Relaxed structures from a DFT study of Si on F's site in MgF2 (P42/mnm)

They can include metastable forms and reference structures, such as a clean host or a free molecule. Learned potentials proposed many of the starting structures, and made any amorphous part.

A periodic cell (F51Mg26Si, charge -1, net moment 2 μB), relaxed in HSE06:
78
Lattice="9.2388 0 -3.0447 0 4.6194 -9.1341 4.6194 9.2388 0" pbc="T T T"
Mg 6.922 6.894 -10.655
F 8.331 10.112 -10.653
Mg 11.449 11.442 -10.586
F 10.129 12.938 -10.633
F 7.938 5.235 -10.488
F 10.404 8.638 -10.457
Mg 9.234 4.623 -9.181
F 7.901 7.794 -9.153
Mg 4.611 4.67 -9.128
F 5.924 6.133 -9.094
F 10.647 6.064 -9.11
F 3.503 7.877 -9.126
Mg 4.72 9.314 -9.126
Mg 9.22 9.274 -9.091
F 6.074 10.671 -9.138
F 12.492 12.336 -9.095
F 7.855 12.478 -9.128
F 10.534 10.74 -9.015
F 5.583 3.788 -7.614
F 8.269 5.487 -7.643
F 3.74 5.558 -7.574
Mg 6.94 6.944 -7.617
Mg 2.497 7.125 -7.57
F 5.639 8.423 -7.573
F 10.192 8.391 -7.598
F 3.71 10.111 -7.575
F 8.275 10.12 -7.587
F 12.942 10.119 -7.588
Mg 6.949 11.575 -7.605
Mg 11.565 11.566 -7.569
F 5.421 12.782 -7.582
F 10.536 6.112 -6.199
F 3.249 3.233 -6.112
F 7.907 3.168 -6.052
Mg 4.647 4.639 -6.091
Mg 9.224 4.645 -6.147
F 6.03 6.062 -6.083
F 7.895 7.809 -6.098
Mg 9.257 9.244 -6.082
F 6.056 10.658 -6.076
F 10.534 10.734 -6.114
F 3.367 7.838 -6.004
Mg 4.686 9.28 -6.045
F 10.415 4.018 -4.778
F 12.564 9.838 -4.751
Mg 2.331 2.328 -4.584
Mg 6.931 2.263 -4.564
F 0.936 3.742 -4.609
F 5.582 3.737 -4.613
F 3.727 5.513 -4.572
F 8.335 5.486 -4.578
Mg 11.458 6.806 -4.627
Mg 2.329 6.94 -4.585
Mg 6.982 6.924 -4.57
F 10.143 8.309 -4.572
F 8.328 10.126 -4.576
F 5.607 8.36 -4.542
F 3.364 3.22 -3.156
F 1.427 1.442 -3.095
F 5.969 1.426 -3.051
Si 10.037 1.697 -3.062
Mg 9.333 4.48 -3.053
Mg 4.709 4.644 -3.073
F 6.075 6.021 -3.07
F 3.261 7.71 -3.065
Mg 13.59 8.861 -3.064
F 7.702 3.312 -3.047
F 10.533 6.005 -3.041
F 12.312 7.56 -3.041
F 7.869 7.837 -3.041
Mg 4.638 9.23 -3.012
Mg 9.255 9.228 -3.047
F 3.754 0.937 -1.556
Mg 2.515 2.507 -1.577
F 3.715 5.484 -1.552
F 5.448 8.149 -1.567
F 5.6 3.767 -1.526
Mg 6.982 6.923 -1.539

A periodic cell (F51Mg26Si, charge -2, net moment 1 μB), relaxed in HSE06:
78
Lattice="9.2388 0 -3.0447 0 4.6194 -9.1341 4.6194 9.2388 0" pbc="T T T"
Mg 7.06 6.911 -10.716
F 8.352 10.175 -10.596
Mg 11.489 11.474 -10.595
F 10.137 12.942 -10.64
F 7.91 5.118 -10.419
F 10.492 8.663 -10.338
Mg 9.241 4.581 -9.155
Mg 4.621 4.669 -9.137
F 10.634 6.033 -9.113
F 5.957 6.102 -9.093
F 3.409 7.823 -9.075
F 7.936 7.803 -9.131
Mg 4.666 9.262 -9.108
Mg 9.256 9.293 -9.064
F 6.053 10.647 -9.135
F 12.549 12.277 -9.058
F 7.859 12.459 -9.115
F 10.533 10.798 -9.014
F 5.584 3.797 -7.622
F 3.672 5.512 -7.609
F 8.287 5.472 -7.632
Mg 6.949 6.93 -7.634
Mg 2.329 7.021 -7.621
F 5.641 8.408 -7.571
F 10.252 8.421 -7.592
F 3.719 10.116 -7.575
F 8.293 10.114 -7.562
F 12.919 10.063 -7.607
Mg 6.934 11.547 -7.607
F 5.472 12.842 -7.606
Mg 11.565 11.558 -7.542
F 10.502 6.218 -6.239
F 3.226 3.211 -6.128
F 7.946 3.19 -6.083
Mg 4.61 4.64 -6.112
Mg 9.292 4.652 -6.145
F 6.022 6.061 -6.089
F 3.389 7.743 -6.066
F 7.905 7.809 -6.113
Mg 4.66 9.242 -6.065
Mg 9.315 9.226 -6.064
F 6.033 10.65 -6.07
F 10.575 10.722 -6.092
F 10.673 4.168 -4.948
F 12.552 9.758 -4.826
F 5.527 3.663 -4.736
Mg 2.364 2.31 -4.57
F 0.98 3.736 -4.615
F 8.381 5.536 -4.613
Mg 11.511 6.753 -4.63
Mg 2.373 6.921 -4.609
Mg 6.985 6.93 -4.583
F 5.617 8.357 -4.565
F 8.329 10.084 -4.584
Mg 7.087 2.31 -4.492
F 3.728 5.448 -4.547
F 10.166 8.285 -4.543
F 1.408 1.426 -3.105
Si 9.584 2.091 -3.114
F 3.442 3.101 -3.126
Mg 4.853 4.499 -3.059
F 6.039 6.078 -3.069
F 3.33 7.648 -3.089
F 12.401 7.585 -3.054
F 6.001 1.423 -3.05
F 7.217 3.744 -3.026
Mg 9.203 4.567 -3.026
F 10.556 6.012 -3.021
F 7.877 7.83 -3.041
Mg 13.63 9.009 -3.038
Mg 4.642 9.196 -3.033
Mg 9.269 9.246 -3.04
F 3.792 5.47 -1.563
F 3.699 0.898 -1.534
Mg 2.404 2.478 -1.537
Mg 6.957 6.943 -1.523
F 5.506 8.25 -1.524
F 5.518 3.644 -1.383

A periodic cell (F51Mg26Si, charge -3), relaxed in HSE06:
78
Lattice="9.2388 0 -3.0447 0 4.6194 -9.1341 4.6194 9.2388 0" pbc="T T T"
Mg 7.197 6.914 -10.748
F 8.35 10.174 -10.601
Mg 11.488 11.465 -10.589
F 10.115 12.94 -10.645
F 7.846 5.014 -10.426
F 10.666 8.825 -10.282
Mg 9.243 4.591 -9.184
Mg 4.604 4.694 -9.143
F 10.659 6.003 -9.053
F 5.969 6.089 -9.08
F 3.363 7.801 -9.086
F 7.939 7.824 -9.07
Mg 4.655 9.216 -9.108
Mg 9.283 9.286 -9.086
F 6.059 10.62 -9.14
F 7.849 12.457 -9.12
F 10.473 10.879 -8.992
F 12.576 12.237 -9.044
F 5.571 3.826 -7.627
F 3.639 5.519 -7.618
F 8.296 5.47 -7.638
Mg 6.943 6.922 -7.631
Mg 2.208 7.042 -7.622
F 5.626 8.391 -7.553
F 10.275 8.422 -7.599
F 3.753 10.128 -7.581
F 8.302 10.109 -7.565
F 12.898 10.051 -7.595
Mg 6.923 11.53 -7.621
F 5.473 12.839 -7.627
Mg 11.545 11.577 -7.541
F 3.204 3.215 -6.152
F 10.489 6.248 -6.247
F 7.927 3.219 -6.123
Mg 9.305 4.65 -6.138
Mg 4.588 4.653 -6.124
F 6.02 6.061 -6.081
F 3.408 7.707 -6.064
F 7.899 7.815 -6.11
Mg 4.643 9.236 -6.055
Mg 9.334 9.215 -6.07
F 6.037 10.642 -6.074
F 10.587 10.705 -6.109
F 10.718 4.244 -4.936
F 5.487 3.606 -4.803
F 12.467 9.645 -4.814
Mg 2.388 2.322 -4.579
F 0.982 3.733 -4.616
F 8.379 5.562 -4.628
Mg 11.537 6.724 -4.634
Mg 2.407 6.903 -4.6
Mg 6.976 6.943 -4.579
F 5.608 8.363 -4.557
F 8.345 10.089 -4.602
Mg 7.179 2.291 -4.48
F 3.745 5.415 -4.53
F 10.151 8.267 -4.537
F 1.422 1.4 -3.173
Si 9.518 2.139 -3.077
F 3.436 3.082 -3.099
F 7.097 3.819 -3.088
Mg 4.955 4.41 -3.056
F 6.024 6.103 -3.071
F 3.369 7.604 -3.093
F 12.428 7.56 -3.055
Mg 13.604 9.059 -3.056
F 6 1.439 -3.045
Mg 9.204 4.585 -3.041
F 10.542 6.045 -3.026
F 7.87 7.841 -3.04
Mg 4.632 9.221 -3
Mg 9.274 9.265 -3.039
F 3.837 5.445 -1.563
F 3.663 0.889 -1.537
Mg 2.268 2.447 -1.53
Mg 6.947 6.939 -1.524
F 5.511 8.256 -1.511
F 5.557 3.597 -1.331

A periodic cell (F51Mg26Si, charge -1), relaxed in HSE06:
78
Lattice="9.2388 0 -3.0447 0 4.6194 -9.1341 4.6194 9.2388 0" pbc="T T T"
Mg 13.712 13.592 -12.032
Mg 7.038 6.873 -10.712
F 10.216 8.324 -10.588
F 8.354 10.184 -10.604
Mg 11.519 11.515 -10.608
F 10.133 12.929 -10.65
F 7.925 5.037 -10.44
Mg 4.638 4.635 -9.155
Mg 9.24 4.559 -9.111
F 10.664 6.002 -9.12
F 5.976 6.062 -9.1
F 3.313 7.823 -9.051
F 7.902 7.789 -9.147
Mg 4.648 9.237 -9.11
Mg 9.254 9.232 -9.125
F 6.05 10.631 -9.13
F 10.621 10.643 -9.089
F 7.857 12.456 -9.115
F 12.557 12.253 -9.041
F 5.562 3.715 -7.63
F 3.694 5.484 -7.632
F 8.302 5.486 -7.636
Mg 2.369 6.895 -7.603
Mg 6.938 6.925 -7.634
F 5.598 8.377 -7.574
F 10.244 8.396 -7.644
F 3.709 10.12 -7.594
F 8.359 10.114 -7.589
F 12.95 10.07 -7.567
Mg 6.973 11.503 -7.606
Mg 11.568 11.511 -7.554
F 5.524 12.829 -7.549
F 10.518 6.236 -6.25
F 3.226 3.21 -6.127
F 7.914 3.23 -6.084
Mg 4.605 4.634 -6.121
Mg 9.299 4.671 -6.145
F 6.014 6.046 -6.1
F 3.307 7.799 -6.104
F 7.885 7.827 -6.124
Mg 9.327 9.197 -6.078
Mg 4.645 9.259 -6.071
F 6.056 10.625 -6.073
F 10.691 10.632 -6.038
F 10.663 4.242 -4.885
F 5.467 3.654 -4.736
F 8.357 5.588 -4.651
Mg 2.375 2.304 -4.577
F 0.979 3.72 -4.581
Mg 11.489 6.725 -4.607
Mg 2.394 6.957 -4.586
Mg 6.954 6.959 -4.593
F 5.58 8.35 -4.569
F 8.358 10.099 -4.601
F 12.978 10.119 -4.62
Mg 6.987 2.423 -4.516
F 3.753 5.513 -4.549
F 10.18 8.284 -4.537
F 1.443 1.427 -3.078
F 6.042 1.406 -3.085
Si 9.509 2.13 -3.135
F 3.413 3.142 -3.129
Mg 9.101 4.659 -3.095
F 6.015 6.121 -3.056
F 12.412 7.624 -3.085
F 7.171 3.81 -3.043
Mg 4.842 4.529 -3.045
F 10.554 6.001 -2.974
F 3.279 7.787 -3.009
F 7.857 7.85 -3.043
Mg 4.692 9.205 -3.017
Mg 9.263 9.252 -3.046
Mg 2.386 2.51 -1.56
F 3.795 5.48 -1.559
F 3.708 0.921 -1.528
Mg 6.95 6.952 -1.513
F 5.471 3.592 -1.384
F 5.534 8.314 -1.446

A periodic cell (F51Mg26Si, charge +3), relaxed in DD-RSH-CAM:
78
Lattice="9.2388 0 -3.0447 0 4.6194 -9.1341 4.6194 9.2388 0" pbc="T T T"
F 10.35 13.149 -10.8
F 8.164 5.507 -10.686
F 10.202 8.295 -10.687
Mg 7.001 7.157 -10.601
F 8.408 10.092 -10.619
Mg 11.594 11.382 -10.635
Mg 4.879 4.826 -9.155
F 10.639 6.024 -9.205
F 12.488 12.454 -9.212
F 7.609 12.774 -9.163
Si 1.645 4.598 -9.144
Mg 9.15 4.718 -9.11
F 6.111 6.216 -9.132
F 3.207 7.773 -9.139
F 7.942 7.886 -9.09
Mg 4.644 9.204 -9.114
Mg 9.374 9.185 -9.112
F 6.123 10.638 -9.116
F 10.65 10.664 -9.135
F 5.648 12.994 -7.866
F 5.536 3.761 -7.699
F 3.756 5.553 -7.664
F 8.329 5.577 -7.599
Mg 7.01 7.026 -7.552
F 10.232 8.336 -7.557
F 5.593 8.387 -7.585
F 3.733 10.041 -7.593
F 8.435 10.118 -7.625
F 12.935 10.168 -7.622
Mg 11.57 11.587 -7.643
Mg 2.428 7.028 -7.517
Mg 6.987 11.299 -7.505
F 3.188 3.196 -6.166
F 7.854 3.263 -6.147
Mg 4.619 4.646 -6.122
Mg 9.231 4.652 -6.102
F 10.631 6.031 -6.081
F 6.028 6.077 -6.114
Mg 9.336 9.271 -6.072
F 10.647 10.727 -6.098
F 3.263 7.827 -6.009
F 7.926 7.867 -6.008
Mg 4.646 9.208 -6.037
F 5.993 10.642 -6.047
Mg 6.922 2.5 -4.652
Mg 2.27 2.349 -4.575
F 10.159 3.704 -4.577
F 0.886 3.757 -4.615
F 5.51 3.778 -4.608
F 3.685 5.504 -4.598
Mg 11.565 6.764 -4.573
Mg 6.911 6.932 -4.586
F 8.321 10.143 -4.591
F 12.767 10.124 -4.555
F 8.332 5.526 -4.549
Mg 2.332 6.904 -4.535
F 5.532 8.369 -4.481
F 10.373 8.501 -4.348
F 3.244 3.206 -3.108
F 7.852 3.245 -3.069
Mg 4.595 4.629 -3.088
Mg 9.272 4.601 -3.066
F 5.98 6.017 -3.086
Mg 4.511 9.314 -3.06
Mg 9.04 9.263 -3.057
Mg 11.892 9.323 -3.052
F 1.401 1.397 -2.974
F 6.028 1.501 -3.038
F 10.625 5.988 -3.03
F 12.489 7.597 -3.031
F 3.257 7.793 -2.957
F 7.801 7.787 -2.954
Mg 2.373 2.434 -1.6
Mg 6.949 6.649 -1.613
F 3.748 0.929 -1.495
F 5.566 3.801 -1.533
F 3.714 5.429 -1.511
F 5.627 8.363 -1.274

A periodic cell (F51Mg26Si, charge +2, net moment 1 μB), relaxed in DD-RSH-CAM:
78
Lattice="9.2388 0 -3.0447 0 4.6194 -9.1341 4.6194 9.2388 0" pbc="T T T"
F 10.361 13.096 -10.812
F 10.2 8.265 -10.667
F 8.388 10.027 -10.638
Mg 11.546 11.391 -10.643
F 8.054 5.507 -10.5
Mg 6.908 7.11 -10.549
F 10.633 6.03 -9.179
F 7.974 12.418 -9.178
F 12.505 12.415 -9.205
Mg 4.704 4.688 -9.137
Mg 9.159 4.688 -9.068
Si 1.025 4.914 -9.149
F 5.979 6.155 -9.093
F 3.222 7.789 -9.14
F 7.886 7.849 -9.068
Mg 4.652 9.245 -9.113
Mg 9.328 9.168 -9.111
F 10.634 10.642 -9.134
F 6.09 10.651 -9.123
F 1.152 3.845 -7.854
F 12.949 10.17 -7.65
Mg 11.555 11.579 -7.65
F 5.578 3.779 -7.649
F 3.739 5.539 -7.612
F 8.313 5.547 -7.571
F 10.224 8.327 -7.563
F 5.569 8.372 -7.591
F 3.711 10.059 -7.602
F 8.408 10.078 -7.618
Mg 7.101 11.455 -7.628
Mg 2.454 7.009 -7.527
Mg 6.95 6.97 -7.548
F 3.255 3.209 -6.127
F 7.852 3.247 -6.147
Mg 9.239 4.625 -6.086
Mg 4.633 4.654 -6.107
F 10.626 6.02 -6.093
F 6.025 6.073 -6.061
Mg 4.68 9.255 -6.075
Mg 9.304 9.254 -6.078
F 6.047 10.698 -6.14
F 10.583 10.752 -6.128
F 3.277 7.843 -6.017
F 7.914 7.83 -6.014
Mg 6.886 2.487 -4.67
F 12.666 10.122 -4.731
Mg 2.304 2.337 -4.606
F 0.902 3.743 -4.6
F 10.169 3.672 -4.575
F 5.534 3.81 -4.569
F 3.707 5.529 -4.579
Mg 11.532 6.774 -4.579
F 8.335 10.129 -4.579
F 8.326 5.474 -4.541
Mg 2.337 6.912 -4.547
Mg 6.935 6.923 -4.546
F 5.56 8.386 -4.519
F 10.354 8.463 -4.417
F 6.06 1.442 -3.053
F 3.261 3.224 -3.119
Mg 9.258 4.545 -3.052
Mg 4.619 4.681 -3.061
Mg 9.113 9.244 -3.057
Mg 4.54 9.293 -3.107
F 1.402 1.415 -3.011
F 7.84 3.163 -3.045
F 10.603 5.955 -3.041
F 6.023 6.076 -2.991
F 12.454 7.587 -3.045
F 3.275 7.772 -2.98
F 7.875 7.781 -3.005
Mg 12.063 9.38 -3.044
Mg 2.423 2.406 -1.608
F 3.754 0.919 -1.535
F 5.527 3.784 -1.53
F 3.692 5.445 -1.511
Mg 7.071 6.79 -1.506
F 5.752 8.457 -1.31

A periodic cell (F51Mg26Si, charge +1), relaxed in DD-RSH-CAM:
78
Lattice="9.2388 0 -3.0447 0 4.6194 -9.1341 4.6194 9.2388 0" pbc="T T T"
F 10.178 8.251 -10.668
F 8.368 10.027 -10.654
F 10.2 12.975 -10.676
Mg 11.491 11.442 -10.645
Mg 6.852 7.092 -10.528
F 8.001 5.549 -10.359
F 10.646 6.041 -9.161
F 8.005 12.38 -9.15
F 12.504 12.415 -9.191
Mg 4.666 4.669 -9.133
Mg 9.197 4.678 -9.088
Si 1.074 4.984 -9.148
F 5.925 6.17 -9.065
F 3.268 7.867 -9.135
F 7.835 7.876 -9.066
Mg 9.301 9.171 -9.119
Mg 4.645 9.301 -9.11
F 10.64 10.612 -9.13
F 6.083 10.68 -9.124
F 1.305 3.894 -7.783
Mg 11.554 11.567 -7.654
F 5.588 3.772 -7.637
F 3.803 5.549 -7.557
F 8.327 5.544 -7.572
Mg 2.457 6.964 -7.588
Mg 6.931 6.958 -7.553
F 10.195 8.323 -7.581
F 5.554 8.394 -7.589
F 3.712 10.134 -7.608
F 8.375 10.081 -7.623
F 12.96 10.164 -7.647
Mg 7.09 11.498 -7.611
F 7.82 3.265 -6.151
F 10.53 10.762 -6.154
F 3.297 3.193 -6.083
Mg 4.654 4.638 -6.086
Mg 9.245 4.606 -6.09
F 10.641 5.993 -6.114
F 3.258 7.857 -6.058
Mg 9.26 9.245 -6.089
Mg 4.661 9.276 -6.085
F 6.055 10.7 -6.121
F 6.041 6.052 -6.045
F 7.862 7.835 -6.042
F 12.629 10.161 -4.876
Mg 6.849 2.457 -4.695
Mg 2.327 2.331 -4.579
F 0.908 3.734 -4.598
F 10.159 3.651 -4.571
F 3.716 5.546 -4.578
Mg 11.481 6.826 -4.595
Mg 2.335 6.93 -4.567
F 10.182 8.348 -4.571
F 5.523 3.792 -4.528
F 8.327 5.458 -4.546
Mg 6.947 6.924 -4.544
F 5.558 8.378 -4.537
F 8.354 10.141 -4.55
F 6.172 1.294 -3.068
F 3.241 3.251 -3.075
Mg 9.247 4.519 -3.053
F 12.243 7.717 -3.055
Mg 9.209 9.187 -3.066
Mg 4.59 9.284 -3.088
Mg 7.861 0.318 -3.047
F 1.42 1.423 -3.03
F 7.813 3.121 -3.044
Mg 4.592 4.709 -3.043
F 10.588 5.931 -3.049
F 6.026 6.081 -2.993
F 3.276 7.779 -3.008
F 7.904 7.765 -3.036
F 3.857 0.956 -1.598
Mg 2.446 2.347 -1.546
F 5.508 3.797 -1.535
F 3.696 5.525 -1.501
Mg 7.074 6.841 -1.505
F 5.91 8.5 -1.378

A periodic cell (F51Mg26Si, net moment 1 μB), relaxed in DD-RSH-CAM:
78
Lattice="9.2388 0 -3.0447 0 4.6194 -9.1341 4.6194 9.2388 0" pbc="T T T"
F 10.19 8.389 -10.618
F 8.334 10.079 -10.644
Mg 11.483 11.46 -10.631
F 10.171 12.955 -10.646
Mg 6.847 7.041 -10.539
F 7.936 5.465 -10.346
F 7.924 12.419 -9.163
F 12.521 12.392 -9.172
Mg 4.617 4.683 -9.121
Mg 9.247 4.678 -9.11
F 3.282 7.913 -9.137
F 7.827 7.866 -9.084
Mg 9.255 9.227 -9.11
Mg 4.653 9.307 -9.11
F 10.635 10.638 -9.106
F 6.06 10.681 -9.096
F 10.633 6.102 -9.04
F 5.916 6.165 -9.049
Si 1.142 5.267 -8.937
F 5.568 3.755 -7.645
F 8.336 5.53 -7.582
Mg 6.935 6.946 -7.558
Mg 2.433 7.039 -7.554
F 5.558 8.394 -7.586
F 10.155 8.352 -7.585
F 3.709 10.147 -7.604
F 8.348 10.123 -7.608
F 12.988 10.163 -7.621
Mg 7.048 11.557 -7.614
Mg 11.575 11.561 -7.644
F 1.296 3.977 -7.545
F 3.826 5.585 -7.514
F 10.553 10.744 -6.152
F 3.315 3.184 -6.066
F 7.814 3.271 -6.138
Mg 4.66 4.636 -6.081
Mg 9.261 4.595 -6.09
F 6.077 6.016 -6.054
F 10.65 5.97 -6.098
F 7.873 7.835 -6.062
Mg 4.665 9.291 -6.08
Mg 9.257 9.255 -6.09
F 6.054 10.716 -6.122
F 3.254 7.895 -6.035
F 12.674 10.167 -4.874
Mg 6.868 2.428 -4.682
Mg 2.335 2.327 -4.572
F 0.915 3.721 -4.577
F 5.497 3.722 -4.55
F 8.374 5.464 -4.57
F 3.745 5.557 -4.566
Mg 11.503 6.835 -4.601
Mg 6.959 6.917 -4.554
F 10.177 8.334 -4.58
F 5.578 8.356 -4.63
F 10.158 3.628 -4.546
Mg 2.324 6.949 -4.548
F 8.374 10.143 -4.547
Mg 7.983 0.305 -3.075
F 6.221 1.253 -3.09
F 1.466 1.423 -3.052
F 3.243 3.257 -3.066
Mg 4.617 4.681 -3.052
F 6.145 5.879 -3.108
F 10.601 5.949 -3.053
F 7.926 7.76 -3.068
Mg 4.654 9.208 -3.062
Mg 9.239 9.165 -3.064
F 7.796 3.146 -3.03
Mg 9.238 4.55 -3.038
F 12.242 7.734 -3.042
F 3.159 7.812 -3.04
F 5.552 8.03 -1.935
F 3.918 0.995 -1.626
Mg 6.958 6.877 -1.555
Mg 2.46 2.327 -1.536
F 5.505 3.762 -1.525
F 3.729 5.538 -1.52

A periodic cell (F51Mg26Si, charge -1, net moment 2 μB), relaxed in DD-RSH-CAM:
78
Lattice="9.2388 0 -3.0447 0 4.6194 -9.1341 4.6194 9.2388 0" pbc="T T T"
Mg 6.914 6.892 -10.651
F 8.331 10.12 -10.648
Mg 11.447 11.444 -10.584
F 10.114 12.934 -10.635
F 7.979 5.282 -10.459
F 10.346 8.606 -10.462
Mg 9.229 4.619 -9.166
Mg 4.609 4.675 -9.127
F 5.944 6.122 -9.09
F 10.67 6.06 -9.077
Si 0.885 6.232 -9.148
F 7.862 7.816 -9.145
F 3.494 7.926 -9.125
Mg 4.732 9.317 -9.129
Mg 9.217 9.272 -9.089
F 6.078 10.675 -9.139
F 12.449 12.35 -9.093
F 7.833 12.483 -9.132
F 10.559 10.713 -9.028
F 5.547 3.769 -7.614
F 8.293 5.504 -7.629
F 3.789 5.584 -7.561
Mg 6.938 6.944 -7.614
Mg 2.525 7.148 -7.554
F 5.617 8.415 -7.57
F 10.158 8.382 -7.591
F 3.726 10.122 -7.575
F 8.294 10.134 -7.591
F 12.963 10.13 -7.597
Mg 6.945 11.573 -7.603
Mg 11.554 11.56 -7.576
F 5.391 12.744 -7.553
F 10.564 6.088 -6.18
F 3.231 3.237 -6.113
F 7.867 3.185 -6.066
Mg 4.651 4.639 -6.09
Mg 9.222 4.644 -6.144
F 6.053 6.054 -6.081
F 7.872 7.821 -6.094
Mg 9.251 9.245 -6.083
F 6.077 10.648 -6.077
F 10.553 10.717 -6.119
F 3.339 7.867 -5.994
Mg 4.69 9.287 -6.046
F 10.36 3.986 -4.77
F 12.609 9.884 -4.776
Mg 2.331 2.329 -4.59
Mg 6.923 2.262 -4.575
F 0.914 3.736 -4.607
F 5.562 3.731 -4.608
F 3.756 5.527 -4.574
F 8.341 5.495 -4.578
Mg 11.455 6.807 -4.624
Mg 2.322 6.937 -4.573
Mg 6.978 6.926 -4.573
F 10.127 8.306 -4.571
F 8.354 10.136 -4.578
F 5.585 8.351 -4.549
F 3.344 3.246 -3.159
F 1.453 1.437 -3.127
F 6.001 1.406 -3.057
Mg 9.313 4.495 -3.051
Mg 4.709 4.654 -3.078
F 6.093 6.012 -3.077
F 3.221 7.724 -3.063
Mg 13.604 8.818 -3.065
F 7.72 3.274 -3.049
F 10.554 5.98 -3.038
F 12.284 7.576 -3.04
F 7.858 7.839 -3.042
Mg 4.634 9.229 -3.027
Mg 9.257 9.23 -3.049
F 3.806 0.962 -1.568
Mg 2.539 2.528 -1.589
F 3.73 5.496 -1.555
F 5.418 8.113 -1.599
F 5.584 3.765 -1.538
Mg 6.974 6.922 -1.544

A periodic cell (F51Mg26Si, charge -2, net moment 1 μB), relaxed in DD-RSH-CAM:
78
Lattice="9.2388 0 -3.0447 0 4.6194 -9.1341 4.6194 9.2388 0" pbc="T T T"
Mg 7.01 6.914 -10.698
F 8.358 10.165 -10.597
Mg 11.481 11.462 -10.596
F 10.123 12.931 -10.636
F 7.945 5.192 -10.383
F 10.496 8.658 -10.277
Mg 9.24 4.59 -9.154
Mg 4.62 4.672 -9.13
F 10.669 6.03 -9.091
F 5.962 6.104 -9.08
F 7.892 7.827 -9.121
F 3.426 7.861 -9.076
Mg 4.675 9.275 -9.109
Mg 9.254 9.291 -9.05
F 6.063 10.653 -9.13
F 12.501 12.309 -9.071
F 7.84 12.462 -9.122
F 10.547 10.786 -9.013
F 5.555 3.788 -7.622
F 3.717 5.535 -7.595
F 8.317 5.494 -7.621
Mg 6.949 6.934 -7.627
Mg 2.365 7.065 -7.602
F 5.622 8.404 -7.568
F 10.205 8.402 -7.569
F 3.741 10.129 -7.573
F 8.303 10.129 -7.566
F 12.952 10.085 -7.624
Mg 6.932 11.556 -7.606
Mg 11.56 11.56 -7.553
F 5.438 12.817 -7.597
F 10.545 6.181 -6.21
F 3.209 3.219 -6.128
F 7.907 3.203 -6.093
Mg 4.617 4.637 -6.11
Mg 9.29 4.646 -6.15
F 6.048 6.054 -6.09
F 7.885 7.815 -6.099
Mg 4.671 9.244 -6.064
Mg 9.3 9.237 -6.061
F 6.059 10.64 -6.079
F 10.574 10.72 -6.114
F 3.376 7.767 -6.039
F 10.646 4.074 -5.016
F 12.557 9.785 -4.881
F 5.511 3.679 -4.726
Mg 2.36 2.311 -4.577
F 0.947 3.722 -4.633
F 3.754 5.467 -4.558
F 8.391 5.522 -4.602
Mg 11.516 6.785 -4.621
Mg 2.365 6.918 -4.594
Mg 6.985 6.921 -4.581
F 5.599 8.337 -4.566
F 8.352 10.094 -4.582
Mg 7.064 2.292 -4.505
F 10.143 8.286 -4.549
F 1.447 1.397 -3.14
Si 9.648 2.063 -3.119
F 3.439 3.11 -3.142
Mg 4.83 4.517 -3.069
F 6.074 6.048 -3.067
F 3.3 7.662 -3.093
Mg 13.644 8.985 -3.055
F 6.016 1.392 -3.048
F 7.202 3.67 -3.023
Mg 9.188 4.564 -3.011
F 10.577 5.978 -3.031
F 12.366 7.623 -3.041
F 7.865 7.824 -3.039
Mg 4.641 9.2 -3.047
Mg 9.271 9.235 -3.04
F 5.47 8.202 -1.551
F 3.754 0.909 -1.54
Mg 2.449 2.482 -1.55
F 3.781 5.487 -1.549
Mg 6.955 6.936 -1.524
F 5.495 3.677 -1.401

A periodic cell (F51Mg26Si, charge -3), relaxed in DD-RSH-CAM:
78
Lattice="9.2388 0 -3.0447 0 4.6194 -9.1341 4.6194 9.2388 0" pbc="T T T"
Mg 7.168 6.903 -10.741
F 8.353 10.168 -10.604
Mg 11.489 11.466 -10.589
F 10.108 12.933 -10.643
F 7.87 5.044 -10.389
F 10.656 8.804 -10.21
Mg 9.248 4.594 -9.176
Mg 4.607 4.693 -9.138
F 5.975 6.08 -9.056
F 3.364 7.836 -9.077
F 7.899 7.841 -9.064
Mg 4.655 9.227 -9.106
Mg 9.275 9.286 -9.066
F 6.065 10.628 -9.133
F 7.833 12.454 -9.125
F 10.685 6.001 -9.029
F 10.498 10.86 -8.998
F 12.534 12.257 -9.049
F 5.541 3.808 -7.628
F 3.68 5.529 -7.609
F 8.32 5.489 -7.63
Mg 6.941 6.928 -7.626
Mg 2.237 7.079 -7.592
F 5.607 8.387 -7.552
F 10.228 8.409 -7.577
F 3.759 10.13 -7.574
F 8.31 10.125 -7.567
F 12.934 10.064 -7.606
Mg 6.919 11.54 -7.62
F 5.447 12.822 -7.616
Mg 11.539 11.575 -7.55
F 3.188 3.217 -6.153
Mg 9.302 4.649 -6.151
F 10.525 6.23 -6.222
F 7.895 3.227 -6.138
Mg 4.589 4.65 -6.126
F 6.042 6.058 -6.084
F 7.881 7.819 -6.099
Mg 4.652 9.235 -6.057
Mg 9.323 9.225 -6.067
F 6.055 10.633 -6.084
F 10.601 10.69 -6.128
F 3.396 7.73 -6.032
F 10.718 4.199 -5.022
F 5.465 3.622 -4.811
F 12.5 9.658 -4.85
Mg 2.388 2.318 -4.592
F 0.958 3.721 -4.631
F 3.768 5.44 -4.55
F 8.385 5.551 -4.619
Mg 11.55 6.751 -4.627
Mg 2.403 6.899 -4.585
Mg 6.974 6.936 -4.581
F 5.597 8.344 -4.562
F 8.364 10.092 -4.601
Mg 7.171 2.271 -4.493
F 10.137 8.276 -4.542
F 1.456 1.383 -3.203
Si 9.528 2.161 -3.079
F 3.442 3.083 -3.126
F 7.03 3.752 -3.089
Mg 4.964 4.401 -3.067
F 6.064 6.076 -3.068
F 3.342 7.62 -3.095
Mg 13.602 9.056 -3.06
F 6.018 1.399 -3.05
Mg 9.192 4.612 -3.036
F 10.573 6.016 -3.031
F 12.398 7.599 -3.044
F 7.862 7.83 -3.041
Mg 4.643 9.216 -3.019
Mg 9.275 9.255 -3.038
Mg 2.3 2.477 -1.553
F 3.713 0.894 -1.541
F 3.829 5.463 -1.542
Mg 6.941 6.939 -1.521
F 5.486 8.226 -1.531
F 5.527 3.62 -1.333
